TiCo6Ge3Si3 (P6mm)

This crystal was built from NbCo6Ge3Si3 (P6mm; itself made from HfCo6Ge6 by substitution) by replacing Nb by Ti.

How was it computed?
The geometry is from PBEsol (VASP, 500 eV cutoff) under symmetry constraints. Single-point runs followed with rSCAN (GPAW). Values from the machine-learned potential PET-OMat-S follow a separate relaxation.

Computing times, on virtual CPUs of a shared server
Method | k-points | One run
PBEsol (VASP) | 8×8×5 | not given
rSCAN (GPAW) | 8×8×5 | 9.5 min on 8 CPUs
PET-OMat-S | n/a | under 1 s on 1 CPU
One run is the wall time to compute the 13-atom cell from scratch, at fixed geometry with those k-points, plus any analysis of its bands, orbitals and charges, which differs between methods.

The density of states is a broadened average over interpolated bands, and can be 20% or more from the value at the Fermi level itself. The spins were started parallel, and another order may lie lower.

What does the calculation predict?
Property | PBEsol | PET-OMat-S | rSCAN
Formation energy (eV/atom) | −0.510 | −0.410 | n/a
Spin moment per atom (μB) | 0.02 | n/a | 0.06
Volume per atom (Å³) | 11.94 | 12.37 | n/a
Bulk modulus (GPa) | n/a | 184 | n/a
Density of states within 0.4 eV of E_F (states/eV per atom) | 0.71 | n/a | 0.55

It has no band gap in PBEsol, and the states at the Fermi level are mainly Co d and Ti d.

What is known of its stability?
At 0 K, PET-OMat-S finds it unstable, with imaginary vibration at the zone centre (down to 90i cm⁻¹).

Where are the atoms?
data_TiCo6Ge3Si3
_symmetry_space_group_name_H-M 'P6mm'
_symmetry_Int_Tables_number 183
_cell_length_a 4.881
_cell_length_b 4.881
_cell_length_c 7.519
_cell_angle_alpha 90
_cell_angle_beta 90
_cell_angle_gamma 120
loop_
_atom_site_label
_atom_site_fract_x
_atom_site_fract_y
_atom_site_fract_z
Si1 0.3333 0.6667 0.5006
Si2 0 0 0.3332
Co1 0 0.5 0.7452
Co2 0 0.5 0.2575
Ge1 0.3333 0.6667 0.0009
Ge2 0 0 0.657
Ti1 0 0 0.9986